Orthorhombic HfNbGe2 from first principles

This crystal was derived from HfMoGe2 (Imm2; itself made from TaAs by substitution) by replacing Mo by Nb.

Our DFT code relaxed the cell in r2SCAN, with our DFT code's soft PAW datasets, plane waves to 500 eV, Gaussian smearing of 0.1 eV. A copy was also relaxed with the hybrid HSE06 (our DFT code).

Computing times, on virtual CPUs of a shared AMD EPYC server
Method | k-points | One run
r2SCAN (our DFT code) | 12×12×12 | 2.3 min on 1 CPU
r2SCAN (VASP) | 12×12×12 | not given
r2SCAN+SOC (our DFT code) | 12×12×12 | 2.8 min on 2 CPUs
MS-PBEl (VASP) | 12×12×12 | not given
HSE03 (our DFT code) | 10×10×10 | 74 s on 8 CPUs
HSE06 (our DFT code) | 10×10×10 | 73 s on 8 CPUs
PBEsol+DMFT (w2dynamics) | 12×12×12 | not given
One run is the wall time to compute the 4-atom cell from scratch, at fixed geometry with those k-points, plus any analysis of its bands, orbitals and charges, which differs between methods. DMFT's k-points and times are for primitive cells, which can have fewer atoms, and one run covers its bands and all the iterations of its loop.

The cell's proportions changed by 27% as it relaxed. The plasma energy is the unscreened one, from the bands' slopes on the Fermi surface, which was sampled on a fine grid of its own, and not on the k-mesh. It is not the plasmon's energy, which is shifted by transitions between bands. Among metals that have been measured, Drude fits to optical data mostly come within 10% of such values for simple and noble metals. They are up to about 40% lower for transition metals and their compounds, and lower still for strongly correlated ones. The mean over directions is a root mean square. Spin-orbit coupling can matter with Hf: in tests on metals with 5d elements, it lowered the plasma energy by 5% typically and 17% at most. The product ρλ of resistivity and mean free path follows from the Fermi surface alone, which was sampled on a fine grid of its own, and not on the k-mesh. It assumes one mean free path λ for all electrons, and gives neither ρ nor λ by itself. The smaller it is, the less resistivity a thin film's or wire's surfaces add. As a guide to real films it is rough: among metals that have been measured, fits to resistivity against thickness match it for some, and are larger for most, at times tenfold. The mean over directions is a harmonic one. Spin-orbit coupling can matter with Hf: in tests on W and Pt, it raised ρλ by 10 to 25%. HSE06 tends to make a metal's bands too wide and its moments too large, so a GGA is often nearer to measurement.

Property | Method and value
Formation energy (eV/atom) | r2SCAN gives −0.243, HSE06 gives −0.253
Volume per atom (Å³) | r2SCAN gives 19.31, HSE06 gives 19.23
Drude plasma energy (mean over directions), in eV | r2SCAN gives 3.05
Resistivity times mean free path, ρλ (mean over directions), in 10⁻¹⁶ Ω m² | r2SCAN gives 21.2

It has no band gap in r2SCAN, and the states at the Fermi level are mainly Nb d and Hf d. It has none in HSE03 or HSE06 either. PBEsol in our DFT code disagrees on the resistivity times mean free path, ρλ (mean over directions), giving 15.2 × 10⁻¹⁶ Ω m². Dynamical mean-field theory (PBEsol+DMFT in w2dynamics; U = 3 eV and J = 0.48 eV on Nb d) describes the paramagnet at 600 K. Such results depend on U and J. The paramagnet is a Fermi liquid. It has a mass enhancement of 1.1 and no large unscreened d moment.

At 0 K, PBEsol in our DFT code finds an imaginary vibration in a supercell of 256 atoms, which may only come from too few k-points, though HSE06 finds no imaginary vibration at the zone centre.

The crystal is orthorhombic, Imm2 (No. 44), with a = 3.042 Å, b = 3.875 Å, c = 13.109 Å. Its sites are Ge 2b (0, 1/2, 0.1726), 2a (0, 0, 0.9027); Nb 2b (1/2, 0, 0.2644); Hf 2a (0, 0, 0.4951).